Computed properties of La2CP3 (Imm2)

This crystal was built from YB2 (P6/mmm) by replacing 25% of the B by C in an ordered pattern, then replacing Y by La, then replacing B by P.

Method
We optimised the atoms and lattice with plane-wave PBEsol in our DFT code, keeping the symmetry. For comparison we relaxed it with the machine-learned potential PET-OMAD-S, MS0 (VASP) and r2SCAN (our DFT code).

Computing times, on virtual CPUs of a shared AMD EPYC server
Method | k-points | One run
PBEsol (our DFT code) | 14×14×14 | 2.4 min on 1 CPU
MS0 (VASP) | 14×14×14 | not given
r2SCAN (our DFT code) | 14×14×14 | 2.8 min on 1 CPU
PET-OMAD-S | n/a | under 1 s on 1 CPU
One run is the wall time to compute the 6-atom cell from scratch, at fixed geometry with those k-points, plus any analysis of its bands, orbitals and charges, which differs between methods.

The cell's proportions changed by 41% as it relaxed. A machine-learned potential finds that this structure, once disturbed, distorts and gains at least 75 meV per atom. The formation energy's elemental references include diamond-cubic C and orthorhombic P. MS0 is the first meta-GGA “made simple”. The density of states is a broadened average over interpolated bands, and can be 20% or more from the value at the Fermi level itself.

Structure
data_La2CP3
_symmetry_space_group_name_H-M 'Imm2'
_symmetry_Int_Tables_number 44
_cell_length_a 4.075
_cell_length_b 8.14
_cell_length_c 6.949
_cell_angle_alpha 90
_cell_angle_beta 90
_cell_angle_gamma 90
loop_
_atom_site_label
_atom_site_fract_x
_atom_site_fract_y
_atom_site_fract_z
C1 0.5 0 0.2065
P1 0 0 0.6139
P2 0 0 0.2955
P3 0 0.5 0.4441
La1 0 0.2557 0.97

Properties
Property | Method and value
Formation energy (eV/atom) | PBEsol gives −0.691, PET-OMAD-S gives −0.661, MS0 gives −0.666, r2SCAN gives −0.781
Volume per atom (Å³) | PBEsol gives 19.21, PET-OMAD-S gives 19.71, MS0 gives 20.85, r2SCAN gives 20.66
Density of states at E_F (states/eV per atom) | PBEsol gives 0.31, MS0 gives 0.37, r2SCAN gives 0.36
Highest phonon at Γ (cm⁻¹) | PBEsol gives 689, PET-OMAD-S gives 684, r2SCAN gives 720

It has no band gap in PBEsol.

Stability
At 0 K, PBEsol finds it unstable, with imaginary vibration at the zone centre (down to 246i cm⁻¹).